Crystal record: MgYAuGa (F-43m)

The starting structure is a calculated one from the Alexandria database (agm001317979).

Method
r2SCAN: meta-GGA DFT (our DFT code), gave the structure
HSE06: hybrid DFT (our DFT code), relaxed for itself

Computing times, on virtual CPUs of a shared AMD EPYC server
Method | k-points | One run
r2SCAN (our DFT code) | 10×10×10 | 35 s on 1 CPU
r2SCAN+D3(BJ) (our DFT code) | 10×10×10 | 20 s on 1 CPU
HSE06 (our DFT code) | 10×10×10 | 88 s on 8 CPUs
One run is the wall time to compute the 4-atom cell from scratch, at fixed geometry with those k-points, plus any analysis of its bands, orbitals and charges, which differs between methods.

The plasma energy is the unscreened one, from the bands' slopes on the Fermi surface, which was sampled on a fine grid of its own, and not on the k-mesh. It is not the plasmon's energy, which is shifted by transitions between bands. Among metals that have been measured, Drude fits to optical data mostly come within 10% of such values for simple and noble metals. They are up to about 40% lower for transition metals and their compounds, and lower still for strongly correlated ones. Spin-orbit coupling can matter with Au: in tests on metals with 5d elements, it lowered the plasma energy by 5% typically and 17% at most. The resistivity is only the part that phonons cause in a perfect, ordered crystal, by the Boltzmann equation with harmonic phonons and no thermal expansion. ABINIT's is scaled to our DFT code's PBEsol plasma energy. In tests, half of 74 compounds measured 1.1 to 2 times r2SCAN's value, or 1.2 to 2.1 times PBEsol's, in part from their defects. A quarter measured more, carbides often several times as much, and a few about a third less than was computed. Spin-orbit coupling is left out, and can matter with Au: in tests with Ta, W, Re, Ir and Pt, leaving it out put the resistivity 4 to 36% low. HSE06 tends to make a metal's bands too wide and its moments too large, so a GGA is often nearer to measurement.

Structure
The crystal is cubic, F-43m (No. 216), with a = 6.880 Å. Its sites are Mg 4b (0, 0, 1/2); Ga 4d (1/4, 1/4, 3/4); Y 4a (0, 0, 0); Au 4c (1/4, 1/4, 1/4).

Stability
At 0 K, r2SCAN finds no imaginary vibration in a supercell of 108 atoms.

Properties
Formation energy (eV/atom): r2SCAN gives −0.680, HSE06 gives −0.668
Volume per atom (Å³): r2SCAN gives 20.35, HSE06 gives 20.49
Resistivity from phonons at 300 K (mean over directions), in μΩ cm: r2SCAN gives 15.6
Drude plasma energy (mean over directions), in eV: r2SCAN gives 5.95

It has no band gap in r2SCAN, and the states at the Fermi level are mainly Y d and Ga p. It has none in HSE06 either.